Computed properties of Ti6PtTe2 (P-62m)

The starting structure is a calculated one from the Open Quantum Materials Database.

Method
r2SCAN: meta-GGA DFT (our DFT code), gave the structure
PBEsol: plane-wave DFT (our DFT code), relaxed for itself

Computing times, on virtual CPUs of a shared AMD EPYC server
Method | k-points | One run
r2SCAN (our DFT code) | 5×5×9 | 46 s on 1 CPU
PBEsol (our DFT code) | 5×5×9 | 27 s on 1 CPU
SCAN (VASP) | 5×5×9 | not given
mBEEF (VASP) | 5×5×9 | not given
HSE06 (our DFT code) | 5×5×9 | 80 s on 6 CPUs
HSE06 (VASP) | 6×6×10 | not given
One run is the wall time to compute the 9-atom cell from scratch, at fixed geometry with those k-points, plus any analysis of its bands, orbitals and charges, which differs between methods. HSE06 (VASP) takes its exact exchange from every second k-point along each axis.

The resistivity is only the part that phonons cause in a perfect, ordered crystal, by the Boltzmann equation with harmonic phonons and no thermal expansion. In tests, half of 74 compounds measured 1.1 to 2 times r2SCAN's value, or 1.2 to 2.1 times PBEsol's, in part from their defects. A quarter measured more, carbides often several times as much, and a few about a third less than was computed. Spin-orbit coupling is left out, and can matter with Pt: in tests with Ta, W, Re, Ir and Pt, leaving it out put the resistivity 4 to 36% low. The mean over directions is the inverse of the mean conductivity, and is near a polycrystal's value.

Structure
The crystal is hexagonal (P-62m). Its primitive cell in JSON:
{"lattice_angstrom": [[7.2507, 0.0, 0.0], [-3.6254, 6.2793, 0.0], [0.0, 0.0, 3.5728]], "species": ["Ti", "Ti", "Ti", "Ti", "Ti", "Ti", "Te", "Te", "Pt"], "fractional": [[0.4061, 0.0, 0.0], [0.5939, 0.5939, 0.0], [0.0, 0.4061, 0.0], [0.7503, 0.0, 0.5], [0.2497, 0.2497, 0.5], [0.0, 0.7503, 0.5], [0.3333, 0.6667, 0.5], [0.6667, 0.3333, 0.5], [0.0, 0.0, 0.0]]}

Stability
At 0 K, r2SCAN finds no imaginary vibration in a supercell of 144 atoms.

Properties
Formation energy (eV/atom): r2SCAN gives −0.626, PBEsol gives −0.604
Volume per atom (Å³): r2SCAN gives 18.07, PBEsol gives 17.60
Resistivity from phonons at 300 K (mean over directions), in μΩ cm: r2SCAN gives 61.5, PBEsol gives 68.4
Bulk modulus (GPa): PBEsol gives 136

It has no band gap in r2SCAN, and the states at the Fermi level are mainly Ti d. It has none in HSE06 either.